Relaxed structures: TaRuCoZn

In TaRuCoZn, every Zn atom was replaced by Mg or Cu. Each began in the structure of TaRuCoZn, and the atoms and the lattice relaxed within its symmetry.

TaRuCoZn (F-43m), relaxed in LDA (GPAW):
{"group": "F-43m", "cell": {"a": 5.933}, "sites": [["Co", "4c", 0.25, 0.25, 0.25], ["Ru", "4d", 0.25, 0.25, 0.75], ["Ta", "4a", 0, 0, 0], ["Zn", "4b", 0, 0, 0.5]]}

TaRuCoMg (F-43m), relaxed in LDA (GPAW):
{"group": "F-43m", "cell": {"a": 6.027}, "sites": [["Co", "4c", 0.25, 0.25, 0.25], ["Mg", "4b", 0, 0, 0.5], ["Ru", "4d", 0.25, 0.25, 0.75], ["Ta", "4a", 0, 0, 0]]}

TaRuCoMg (F-43m), relaxed in r2SCAN+rVV10 (our DFT code):
{"group": "F-43m", "cell": {"a": 6.088}, "sites": [["Co", "4c", 0.25, 0.25, 0.25], ["Mg", "4b", 0, 0, 0.5], ["Ru", "4d", 0.25, 0.25, 0.75], ["Ta", "4a", 0, 0, 0]]}

TaRuCoCu (F-43m), unstable to distortion according to a learned potential, relaxed in PBEsol (our DFT code):
{"group": "F-43m", "cell": {"a": 5.944}, "sites": [["Co", "4c", 0.25, 0.25, 0.25], ["Cu", "4b", 0, 0, 0.5], ["Ru", "4d", 0.25, 0.25, 0.75], ["Ta", "4a", 0, 0, 0]]}

TaRuCoCu (F-43m), unstable to distortion according to a learned potential, relaxed in LDA (GPAW):
{"group": "F-43m", "cell": {"a": 5.893}, "sites": [["Co", "4c", 0.25, 0.25, 0.25], ["Cu", "4b", 0, 0, 0.5], ["Ru", "4d", 0.25, 0.25, 0.75], ["Ta", "4a", 0, 0, 0]]}

TaRuCoCu (F-43m), unstable to distortion according to a learned potential, relaxed in r2SCAN+rVV10 (our DFT code):
{"group": "F-43m", "cell": {"a": 5.953}, "sites": [["Co", "4c", 0.25, 0.25, 0.25], ["Cu", "4b", 0, 0, 0.5], ["Ru", "4d", 0.25, 0.25, 0.75], ["Ta", "4a", 0, 0, 0]]}

TaRuCoMg (F-43m), held on the lattice of TaRuCoZn, spin-polarized, relaxed in r2SCAN (our DFT code):
{"group": "F-43m", "cell": {"a": 6.01}, "sites": [["Co", "4c", 0.25, 0.25, 0.25], ["Mg", "4b", 0, 0, 0.5], ["Ru", "4d", 0.25, 0.25, 0.75], ["Ta", "4a", 0, 0, 0]]}

TaRuCoMg (F-43m), held on the lattice of TaRuCoZn, spin-polarized, relaxed in PBEsol (our DFT code):
{"group": "F-43m", "cell": {"a": 5.986}, "sites": [["Co", "4c", 0.25, 0.25, 0.25], ["Mg", "4b", 0, 0, 0.5], ["Ru", "4d", 0.25, 0.25, 0.75], ["Ta", "4a", 0, 0, 0]]}

TaRuCoMg (F-43m), held on the lattice of TaRuCoZn, spin-polarized, relaxed in LDA (GPAW):
{"group": "F-43m", "cell": {"a": 5.933}, "sites": [["Co", "4c", 0.25, 0.25, 0.25], ["Mg", "4b", 0, 0, 0.5], ["Ru", "4d", 0.25, 0.25, 0.75], ["Ta", "4a", 0, 0, 0]]}

TaRuCoMg (F-43m), held on the lattice of TaRuCoZn, spin-polarized, relaxed in r2SCAN+rVV10 (our DFT code):
{"group": "F-43m", "cell": {"a": 5.993}, "sites": [["Co", "4c", 0.25, 0.25, 0.25], ["Mg", "4b", 0, 0, 0.5], ["Ru", "4d", 0.25, 0.25, 0.75], ["Ta", "4a", 0, 0, 0]]}
